Relaxed structures: La4Zr3O12

One point defect at a time was put into La4Zr3O12: O vacancy (3-fold site); Zr vacancy (site 1 of 2); La-on-Zr antisite (site 2 of 2). The perfect cell has 38 atoms. Its lattice was held, and the atoms relaxed.

La4Zr3O12 (R-3), relaxed in r2SCAN+D3(BJ)-ATM:
{"group": "R-3", "cell": {"a": 5.827, "c": 26.584}, "sites": [["La", "6c", 0, 0, 0.139], ["La", "6c", 0, 0, 0.2828], ["O", "18f", 0.0041, 0.586, 0.2913], ["O", "18f", 0.0198, 0.4176, 0.8767], ["Zr", "3a", 0, 0, 0], ["Zr", "6c", 0, 0, 0.4246]]}

A neutral O vacancy (3-fold site) in La4Zr3O12 (R-3), 38-atom cell, relaxed in r2SCAN:
37
Lattice="2.9183 5.0546 0 2.9183 -5.0546 0 -2.9183 1.6849 -17.802" pbc="T T T"
O 0.483 -1.669 -16.672
O -1.703 0.409 -16.67
O 1.188 1.264 -16.676
La -0.008 3.372 -16.462
Zr -0.002 0.003 -15.379
O 1.813 -0.416 -14.512
O -0.546 1.782 -14.508
O 1.647 3.697 -14.504
La 2.922 1.688 -14.08
La 0.013 3.371 -12.638
O 0.559 -1.788 -12.184
O 1.272 1.36 -12.172
O 1.127 5.477 -12.149
Zr 0.025 -0.016 -11.319
La 2.951 1.66 -10.219
O 1.711 -0.438 -10.037
O 1.765 3.769 -9.975
O -0.405 1.609 -9.898
Zr 0.015 3.391 -8.902
O 3.387 0.115 -7.871
O 1.29 -2.068 -7.694
La -0.036 -0.03 -7.589
Zr 2.924 1.699 -6.462
O 1.617 0.366 -5.673
O 1.812 -3.828 -5.632
O 2.342 3.457 -5.627
La 2.882 -1.686 -5.226
La -0.027 0.004 -3.755
O 1.246 -2.014 -3.307
O 3.437 -0.091 -3.301
O 1.085 2.102 -3.293
Zr 2.898 1.686 -2.437
La 2.903 -1.684 -1.383
O 1.717 0.428 -1.111
O 4.594 1.281 -1.123
O 2.413 3.348 -1.118
Zr 5.826 0.001 -0.006

A neutral O vacancy (3-fold site) in La4Zr3O12 (R-3), 38-atom cell, relaxed in PBEsol:
37
Lattice="2.9016 5.0257 0 2.9016 -5.0257 0 -2.9016 1.6752 -17.6032" pbc="T T T"
O 0.485 -1.66 -16.481
O -1.697 0.401 -16.473
O 1.178 1.26 -16.482
La -0.008 3.35 -16.273
Zr -0.002 -0.001 -15.197
O 1.814 -0.421 -14.343
O -0.543 1.779 -14.337
O 1.631 3.664 -14.334
La 2.907 1.674 -13.931
La 0.015 3.347 -12.492
O 0.562 -1.788 -12.05
O 1.278 1.356 -12.04
O 1.111 5.445 -12.017
Zr 0.027 -0.017 -11.201
La 2.938 1.648 -10.107
O 1.689 -0.422 -9.907
O 1.766 3.748 -9.858
O -0.406 1.606 -9.79
Zr 0.017 3.379 -8.803
O 3.372 0.141 -7.796
O 1.301 -2.041 -7.576
La -0.04 -0.036 -7.508
Zr 2.911 1.692 -6.378
O 1.811 -3.813 -5.567
O 1.595 0.362 -5.612
O 2.315 3.45 -5.565
La 2.857 -1.675 -5.182
La -0.031 0.003 -3.714
O 1.242 -1.998 -3.282
O 3.416 -0.103 -3.275
O 1.066 2.091 -3.265
Zr 2.878 1.673 -2.422
La 2.886 -1.678 -1.38
O 1.714 0.419 -1.102
O 4.569 1.276 -1.119
O 2.393 3.321 -1.108
Zr 5.792 -0.001 -0.008

A neutral O vacancy (3-fold site) in La4Zr3O12 (R-3), 38-atom cell, relaxed in r2SCAN+D3(BJ)-ATM:
37
Lattice="2.9137 5.0468 0 2.9137 -5.0468 0 -2.9137 1.6823 -17.7224" pbc="T T T"
O 0.48 -1.663 -16.597
O -1.699 0.411 -16.596
O 1.186 1.261 -16.601
La -0.009 3.368 -16.391
Zr -0.003 0.004 -15.302
O 1.811 -0.418 -14.443
O -0.543 1.784 -14.441
O 1.639 3.693 -14.436
La 2.917 1.686 -14.023
La 0.013 3.367 -12.572
O 0.554 -1.792 -12.135
O 1.274 1.359 -12.12
O 1.128 5.472 -12.097
Zr 0.029 -0.019 -11.275
La 2.952 1.654 -10.17
O 1.726 -0.451 -10.012
O 1.769 3.763 -9.928
O -0.393 1.594 -9.847
Zr 0.021 3.38 -8.86
O 3.376 0.111 -7.832
O 1.284 -2.068 -7.666
La -0.037 -0.027 -7.556
Zr 2.914 1.7 -6.43
O 1.806 -3.821 -5.604
O 1.606 0.369 -5.644
O 2.338 3.457 -5.599
La 2.875 -1.68 -5.206
La -0.029 0.007 -3.73
O 1.246 -2.008 -3.294
O 3.427 -0.092 -3.29
O 1.079 2.105 -3.281
Zr 2.891 1.685 -2.433
La 2.897 -1.68 -1.369
O 1.714 0.432 -1.108
O 4.585 1.278 -1.121
O 2.41 3.343 -1.114
Zr 5.816 0.003 -0.006

A neutral Zr vacancy (site 1 of 2) in La4Zr3O12 (R-3), 38-atom cell, spin-polarized, relaxed in r2SCAN:
{"group": "R-3", "cell": {"a": 5.837, "c": 53.406}, "sites": [["La", "6c", 0, 0, 0.0683], ["La", "6c", 0, 0, 0.1404], ["La", "6c", 0, 0, 0.3535], ["La", "6c", 0, 0, 0.429], ["O", "18f", 0.003, 0.5872, 0.8545], ["O", "18f", 0.0159, 0.4156, 0.5624], ["O", "18f", 0.0236, 0.4105, 0.0606], ["O", "18f", 0.0518, 0.7716, 0.6852], ["Zr", "3b", 0, 0, 0.5], ["Zr", "6c", 0, 0, 0.2121], ["Zr", "6c", 0, 0, 0.2864]]}

A neutral Zr vacancy (site 1 of 2) in La4Zr3O12 (R-3), 38-atom cell, spin-polarized, relaxed in PBEsol:
{"group": "R-3", "cell": {"a": 5.803, "c": 52.81}, "sites": [["La", "6c", 0, 0, 0.0669], ["La", "6c", 0, 0, 0.1395], ["La", "6c", 0, 0, 0.3532], ["La", "6c", 0, 0, 0.4288], ["O", "18f", 0.0019, 0.5876, 0.855], ["O", "18f", 0.0176, 0.4169, 0.563], ["O", "18f", 0.0265, 0.4128, 0.0603], ["O", "18f", 0.0465, 0.6144, 0.352], ["Zr", "3b", 0, 0, 0.5], ["Zr", "6c", 0, 0, 0.2125], ["Zr", "6c", 0, 0, 0.2871]]}

A neutral Zr vacancy (site 1 of 2) in La4Zr3O12 (R-3), 38-atom cell, spin-polarized, relaxed in r2SCAN+D3(BJ)-ATM:
{"group": "R-3", "cell": {"a": 5.827, "c": 53.167}, "sites": [["La", "6c", 0, 0, 0.0677], ["La", "6c", 0, 0, 0.1403], ["La", "6c", 0, 0, 0.3536], ["La", "6c", 0, 0, 0.4291], ["O", "18f", 0.0028, 0.5867, 0.8546], ["O", "18f", 0.0164, 0.4166, 0.5626], ["O", "18f", 0.0245, 0.4122, 0.0605], ["O", "18f", 0.0496, 0.6123, 0.3519], ["Zr", "3b", 0, 0, 0.5], ["Zr", "6c", 0, 0, 0.2123], ["Zr", "6c", 0, 0, 0.2865]]}

A neutral La-on-Zr antisite (site 2 of 2) in La4Zr3O12 (R-3), 38-atom cell, spin-polarized, relaxed in r2SCAN:
38
Lattice="2.9183 5.0546 0 2.9183 -5.0546 0 -2.9183 1.6849 -17.802" pbc="T T T"
O 0.5 -1.66 -16.652
O -1.687 0.397 -16.652
O 1.187 1.263 -16.652
La 0 3.37 -16.53
Zr 0 0 -15.361
O 1.823 -0.415 -14.507
O -0.552 1.786 -14.507
O 1.648 3.684 -14.507
La 2.918 1.685 -14.151
La 0 3.37 -12.686
O 0.536 -1.777 -12.185
O 1.271 1.353 -12.185
O 1.111 5.479 -12.185
Zr 0 0 -11.335
La 2.918 1.685 -10.323
O 1.68 -0.396 -9.994
O -0.497 1.653 -9.994
O 1.735 3.798 -9.994
Zr 0 3.37 -8.929
O 1.214 -2.08 -7.742
O 3.428 -0.011 -7.742
O 1.195 2.091 -7.742
La 0 0 -7.528
Zr 2.918 1.685 -6.514
O 1.741 -3.803 -5.535
O 1.673 0.394 -5.535
O 2.423 3.409 -5.535
La 2.918 -1.685 -5.266
La 0 0 -3.663
O 1.457 -1.694 -3.3
O 3.641 -0.415 -3.3
O 0.738 2.109 -3.3
La 2.918 1.685 -2.752
La 2.918 -1.685 -1.222
O 1.704 0.385 -1.102
O 4.651 1.283 -1.102
O 2.4 3.386 -1.102
Zr 0 0 -0.024

A neutral La-on-Zr antisite (site 2 of 2) in La4Zr3O12 (R-3), 38-atom cell, spin-polarized, relaxed in PBEsol:
38
Lattice="2.9016 5.0257 0 2.9016 -5.0257 0 -2.9016 1.6752 -17.6032" pbc="T T T"
O 0.5 -1.649 -16.465
O -1.678 0.391 -16.465
O 1.178 1.258 -16.465
La 0 3.35 -16.341
Zr 0 0 -15.18
O 1.824 -0.417 -14.344
O -0.551 1.788 -14.344
O 1.628 3.655 -14.344
La 2.902 1.675 -14.004
La 0 3.35 -12.536
O 0.534 -1.777 -12.062
O 1.272 1.351 -12.062
O 1.096 5.452 -12.062
Zr 0 0 -11.219
La 2.902 1.675 -10.217
O 1.673 -0.389 -9.893
O -0.5 1.643 -9.893
O 1.728 3.771 -9.893
Zr 0 3.35 -8.83
O 1.203 -2.062 -7.649
O 3.416 -0.011 -7.649
O 1.184 2.073 -7.649
La 0 0 -7.419
Zr 2.902 1.675 -6.433
O 1.739 -3.784 -5.459
O 1.656 0.386 -5.459
O 2.408 3.398 -5.459
La 2.902 -1.675 -5.201
La 0 0 -3.596
O 1.453 -1.686 -3.259
O 3.617 -0.415 -3.259
O 0.733 2.101 -3.259
La 2.902 1.675 -2.742
La 2.902 -1.675 -1.214
O 1.698 0.384 -1.104
O 4.622 1.279 -1.104
O 2.385 3.363 -1.104
Zr 0 0 -0.028

A neutral La-on-Zr antisite (site 2 of 2) in La4Zr3O12 (R-3), 38-atom cell, spin-polarized, relaxed in r2SCAN+D3(BJ)-ATM:
38
Lattice="2.9137 5.0468 0 2.9137 -5.0468 0 -2.9137 1.6823 -17.7224" pbc="T T T"
O 0.497 -1.656 -16.58
O -1.683 0.398 -16.58
O 1.186 1.258 -16.58
La 0 3.365 -16.467
Zr 0 0 -15.286
O 1.822 -0.418 -14.442
O -0.549 1.787 -14.442
O 1.641 3.678 -14.442
La 2.914 1.682 -14.095
La 0 3.365 -12.625
O 0.533 -1.778 -12.134
O 1.273 1.35 -12.134
O 1.108 5.474 -12.134
Zr 0 0 -11.291
La 2.914 1.682 -10.272
O 1.676 -0.396 -9.95
O -0.494 1.649 -9.95
O 1.733 3.794 -9.95
Zr 0 3.365 -8.89
O 1.212 -2.078 -7.705
O 3.422 -0.011 -7.705
O 1.194 2.089 -7.705
La 0 0 -7.493
Zr 2.914 1.682 -6.479
O 1.737 -3.8 -5.501
O 1.668 0.396 -5.501
O 2.422 3.404 -5.501
La 2.914 -1.682 -5.245
La 0 0 -3.627
O 1.46 -1.69 -3.283
O 3.634 -0.419 -3.283
O 0.734 2.109 -3.283
La 2.914 1.682 -2.761
La 2.914 -1.682 -1.211
O 1.701 0.39 -1.104
O 4.639 1.278 -1.104
O 2.401 3.378 -1.104
Zr 0 0 -0.027
